Relaxed structures: TaRhTe4

In a sheet of TaRhTe4, every Te atom was replaced by S or Se. Each began in the structure of TaRhTe4, and the atoms and the in-plane lattice relaxed within its symmetry.

A sheet of TaRhTe4, relaxed in PBEsol:
12
Lattice="3.7112 0 0 0 12.4125 0 0 0 17.0045" pbc="T T F"
Te 1.856 8.386 6.497
Te 1.856 2.415 6.621
Te 0 11.594 6.996
Te 0 5.395 7.174
Rh 0 3.054 8.45
Ta 0 9.088 8.403
Rh 1.856 6.663 8.534
Ta 1.856 0.629 8.581
Te 1.856 4.322 9.81
Te 1.856 10.535 9.988
Te 0 7.302 10.363
Te 0 1.33 10.487

A sheet of TaRhS4, relaxed in PBEsol:
12
Lattice="3.4244 0 0 0 11.2534 0 0 0 16.5273" pbc="T T F"
S 1.712 7.671 6.64
S 1.712 2.207 6.698
S 0 10.553 6.966
S 0 4.902 7.06
Rh 0 2.865 8.242
Ta 0 8.305 8.243
Ta 1.712 0.505 8.285
Rh 1.712 5.945 8.286
S 1.712 3.907 9.468
S 1.712 9.51 9.562
S 0 6.602 9.829
S 0 1.139 9.887

A sheet of TaRhSe4, relaxed in PBEsol:
12
Lattice="3.5101 0 0 0 11.6569 0 0 0 16.7153" pbc="T T F"
Se 1.755 7.913 6.563
Se 1.755 2.259 6.669
Se 0 10.912 6.952
Se 0 5.063 7.078
Rh 0 2.922 8.334
Ta 0 8.592 8.296
Ta 1.755 0.533 8.419
Rh 1.755 6.203 8.381
Se 1.755 4.062 9.637
Se 1.755 9.87 9.764
Se 0 6.867 10.047
Se 0 1.212 10.152
